Relaxed structures: MgCd3SeTe3

In MgCd3SeTe3, a fraction x of the Te atoms was replaced by S. Every composition used one cell of 8 atoms with 3 of these sites, and the atoms and the lattice relaxed.

MgCd3SeTe3 (Amm2), relaxed in LDA (our DFT code):
{"group": "Amm2", "cell": {"a": 4.465, "b": 8.909, "c": 12.545}, "sites": [["Cd", "2a", 0, 0, 0.5083], ["Cd", "4e", 0.5, 0.2401, 0.7457], ["Mg", "2a", 0, 0, 0.0007], ["Se", "2b", 0.5, 0, 0.6236], ["Te", "2b", 0.5, 0, 0.1245], ["Te", "4d", 0, 0.2496, 0.8758]]}

MgCd3SeTe3 (Amm2), relaxed in BEEF-vdW (VASP):
{"group": "Amm2", "cell": {"a": 4.634, "b": 9.246, "c": 13.038}, "sites": [["Cd", "2a", 0, 0, 0.5073], ["Cd", "4e", 0.5, 0.2408, 0.7458], ["Mg", "2a", 0, 0, 0.0013], ["Se", "2b", 0.5, 0, 0.6236], ["Te", "2b", 0.5, 0, 0.1222], ["Te", "4d", 0, 0.2466, 0.877]]}

MgCd3SeTe3 (Amm2), relaxed in MN15 (VASP):
{"group": "Amm2", "cell": {"a": 4.546, "b": 9.058, "c": 12.663}, "sites": [["Cd", "2a", 0, 0, 0.5084], ["Cd", "4e", 0.5, 0.2405, 0.7458], ["Mg", "2a", 0, 0, 0.0009], ["Se", "2b", 0.5, 0, 0.6235], ["Te", "2b", 0.5, 0, 0.1237], ["Te", "4d", 0, 0.2491, 0.8759]]}

MgCd3SeTe3 (Amm2), relaxed in PBEsol+D3 (SIESTA):
{"group": "Amm2", "cell": {"a": 4.493, "b": 8.96, "c": 12.608}, "sites": [["Cd", "2a", 0, 0, 0.5091], ["Cd", "4e", 0.5, 0.2394, 0.7456], ["Mg", "2a", 0, 0, 0.0004], ["Se", "2b", 0.5, 0, 0.6233], ["Te", "2b", 0.5, 0, 0.1244], ["Te", "4d", 0, 0.2499, 0.8758]]}

MgCd3SeTe2S (Pm), relaxed in PBEsol (VASP):
{"group": "Pm", "cell": {"a": 7.567, "b": 4.394, "c": 7.594, "beta": 109.12}, "sites": [["Cd", "1a", 0.4863, 0, 0.4815], ["Cd", "1b", 0.0003, 0.5, 0.4812], ["Cd", "1b", 0.5008, 0.5, 0.0085], ["Mg", "1a", 0.0152, 0, 0.0353], ["S", "1a", 0.1243, 0, 0.3759], ["Se", "1b", 0.6249, 0.5, 0.3745], ["Te", "1a", 0.6327, 0, 0.8706], ["Te", "1b", 0.1155, 0.5, 0.8726]]}

MgCd3SeTe2S (Pm), relaxed in LDA (our DFT code):
{"group": "Pm", "cell": {"a": 7.465, "b": 4.337, "c": 7.5, "beta": 109.08}, "sites": [["Cd", "1a", 0.4863, 0, 0.4815], ["Cd", "1b", 0.0002, 0.5, 0.481], ["Cd", "1b", 0.5008, 0.5, 0.0088], ["Mg", "1a", 0.0153, 0, 0.0354], ["S", "1a", 0.1246, 0, 0.377], ["Se", "1b", 0.6249, 0.5, 0.3744], ["Te", "1a", 0.6325, 0, 0.8701], ["Te", "1b", 0.1154, 0.5, 0.8718]]}

MgCd3SeTe2S (Pm), relaxed in BEEF-vdW (VASP):
{"group": "Pm", "cell": {"a": 7.753, "b": 4.507, "c": 7.771, "beta": 109.25}, "sites": [["Cd", "1a", 0.5179, 0, 0.5145], ["Cd", "1b", 0.518, 0.5, 0.9985], ["Cd", "1b", 0.9907, 0.5, 0.499], ["Mg", "1a", 0.968, 0, 0.9865], ["S", "1a", 0.6308, 0, 0.8775], ["Se", "1b", 0.6236, 0.5, 0.3742], ["Te", "1a", 0.1269, 0, 0.3658], ["Te", "1b", 0.1241, 0.5, 0.884]]}

MgCd3SeTe2S (Pm), relaxed in PBEsol+D3 (SIESTA):
{"group": "Pm", "cell": {"a": 7.519, "b": 4.363, "c": 7.535, "beta": 109.09}, "sites": [["Cd", "1a", 0.4841, 0, 0.4801], ["Cd", "1b", 0.5015, 0.5, 0.01], ["Cd", "1b", 0, 0.5, 0.4792], ["Mg", "1a", 0.0158, 0, 0.035], ["S", "1a", 0.124, 0, 0.3775], ["Se", "1b", 0.6253, 0.5, 0.3763], ["Te", "1a", 0.6332, 0, 0.8703], ["Te", "1b", 0.1161, 0.5, 0.8717]]}

MgCd3SeTeS2 (Amm2), relaxed in PBEsol (VASP):
{"group": "Amm2", "cell": {"a": 4.275, "b": 8.534, "c": 12.001}, "sites": [["Cd", "2a", 0, 0, 0.497], ["Cd", "4e", 0.5, 0.2449, 0.7608], ["Mg", "2a", 0, 0, 0.9789], ["S", "4d", 0, 0.2493, 0.8778], ["Se", "2b", 0.5, 0, 0.6267], ["Te", "2b", 0.5, 0, 0.1202]]}

MgCd3SeTeS2 (Amm2), relaxed in r2SCAN (our DFT code):
{"group": "Amm2", "cell": {"a": 4.31, "b": 8.58, "c": 12.089}, "sites": [["Cd", "2a", 0, 0, 0.4958], ["Cd", "4e", 0.5, 0.2435, 0.7608], ["Mg", "2a", 0, 0, 0.9809], ["S", "4d", 0, 0.2467, 0.878], ["Se", "2b", 0.5, 0, 0.6252], ["Te", "2b", 0.5, 0, 0.1207]]}

MgCd3SeTeS2 (Amm2), relaxed in LDA (our DFT code):
{"group": "Amm2", "cell": {"a": 4.22, "b": 8.432, "c": 11.839}, "sites": [["Cd", "2a", 0, 0, 0.4971], ["Cd", "4e", 0.5, 0.2449, 0.7609], ["Mg", "2a", 0, 0, 0.9787], ["S", "4d", 0, 0.2497, 0.3776], ["Se", "2b", 0.5, 0, 0.6269], ["Te", "2b", 0.5, 0, 0.1203]]}

MgCd3SeTeS2 (Amm2), relaxed in BEEF-vdW (VASP):
{"group": "Amm2", "cell": {"a": 4.378, "b": 8.704, "c": 12.293}, "sites": [["Cd", "2a", 0, 0, 0.4957], ["Cd", "4e", 0.5, 0.2445, 0.7606], ["Mg", "2a", 0, 0, 0.981], ["S", "4d", 0, 0.2447, 0.8787], ["Se", "2b", 0.5, 0, 0.6252], ["Te", "2b", 0.5, 0, 0.1196]]}

MgCd3SeS3 (Amm2), relaxed in LDA (our DFT code):
{"group": "Amm2", "cell": {"a": 4.095, "b": 8.181, "c": 11.529}, "sites": [["Cd", "2a", 0, 0, 0.4919], ["Cd", "4e", 0.5, 0.2413, 0.2532], ["Mg", "2a", 0, 0, 0.0017], ["S", "2b", 0.5, 0, 0.1197], ["S", "4d", 0, 0.2432, 0.8772], ["Se", "2b", 0.5, 0, 0.6258]]}

MgCd3SeS3 (Amm2), relaxed in BEEF-vdW (VASP):
{"group": "Amm2", "cell": {"a": 4.224, "b": 8.454, "c": 11.935}, "sites": [["Cd", "2a", 0, 0, 0.491], ["Cd", "4e", 0.5, 0.2417, 0.2531], ["Mg", "2a", 0, 0, 0.0023], ["S", "2b", 0.5, 0, 0.1175], ["S", "4d", 0, 0.24, 0.8789], ["Se", "2b", 0.5, 0, 0.6252]]}

MgCd3SeS3 (Amm2), relaxed in MN15 (VASP):
{"group": "Amm2", "cell": {"a": 4.158, "b": 8.308, "c": 11.635}, "sites": [["Cd", "2a", 0, 0, 0.4917], ["Cd", "4e", 0.5, 0.2408, 0.2534], ["Mg", "2a", 0, 0, 0.0016], ["S", "2b", 0.5, 0, 0.1189], ["S", "4d", 0, 0.2424, 0.8776], ["Se", "2b", 0.5, 0, 0.6259]]}
